VMnGaC (P-3m1)

The starting structure is a calculated one, made by putting other elements into a structure from the Materials Project or the Crystallography Open Database and relaxing it with the learned potential PET-OMat.

How was it computed?
PBEsol: plane-wave DFT (VASP), gave the structure
HSE06: hybrid DFT (our DFT code), relaxed for itself

Computing times, on virtual CPUs of a shared AMD EPYC server
Method | k-points | One run
PBEsol (VASP) | 14×14×3 | not given
r2SCAN (our DFT code) | 14×14×3 | 58 s on 1 CPU
HSE06 (our DFT code) | 11×11×3 | 1.8 min on 8 CPUs
PBEsol+DMFT (w2dynamics) | 18×18×4 | not given
One run is the wall time to compute the 8-atom cell from scratch, at fixed geometry with those k-points, plus any analysis of its bands, orbitals and charges, which differs between methods. DMFT's k-points and times are for primitive cells, which can have fewer atoms, and one run covers its bands and all the iterations of its loop.

The formation energy's elemental references include diamond-cubic C and antiferromagnetic fcc Mn. The anisotropy is the energy with the spins across an axis, as a mean over such directions, less that with them along it. Here that axis is the crystal's main axis of symmetry. It is the spin-orbit part alone, with no dipolar or shape energy, for a perfectly ordered crystal at 0 K, from the magnetic force theorem on a finer k-mesh than the one listed (in the first method, 26×26×5). In tests on 17 metals, PBEsol gave the measured sign for 16, but came within a factor of two for only 10. HSE06 tends to make a metal's bands too wide and its moments too large, so a GGA is often nearer to measurement. Bulk VMnGaC was computed with parallel spins. At its relaxed geometry under PBEsol, the lower of two antiparallel starts ends within 15 meV per magnetic atom, so the true order is left open.

Where are the atoms?
The crystal is trigonal (P-3m1). Its primitive cell in POSCAR format:
VMnGaC
1.0
2.8847 0 0
-1.4424 2.4983 0
0 0 12.4995
C V Mn Ga
2 2 2 2
Direct
0 0 0
0 0 0.5
0.3333 0.6667 0.088
0.6667 0.3333 0.912
0.3333 0.6667 0.4182
0.6667 0.3333 0.5818
0.3333 0.6667 0.744
0.6667 0.3333 0.256

What is known of its stability?
At 0 K, PBEsol in our DFT code finds no imaginary vibration at the zone centre.

What does the calculation predict?
Property | PBEsol | HSE06
Formation energy (eV/atom) | −0.405 | n/a
Spin moment per atom (μB) | 0.56 | 0.70
Volume per atom (Å³) | 11.26 | n/a
Magnetocrystalline anisotropy (positive for an easy axis), in meV/atom | 0.004 | n/a

It has no band gap in PBEsol, and the states at the Fermi level are mainly Mn d and V d. It has none in HSE06 either. Dynamical mean-field theory (PBEsol+DMFT in w2dynamics; U = 6 eV and J = 0.76 eV on Mn d; U = 4.9 eV and J = 0.64 eV on V d) describes the paramagnet at 600 K. Such results depend on U and J. The paramagnet is a bad metal, in which d electrons of Mn scatter too strongly to form quasiparticles, so it has no mass enhancement. It has unscreened d moments of up to 1.6 μB.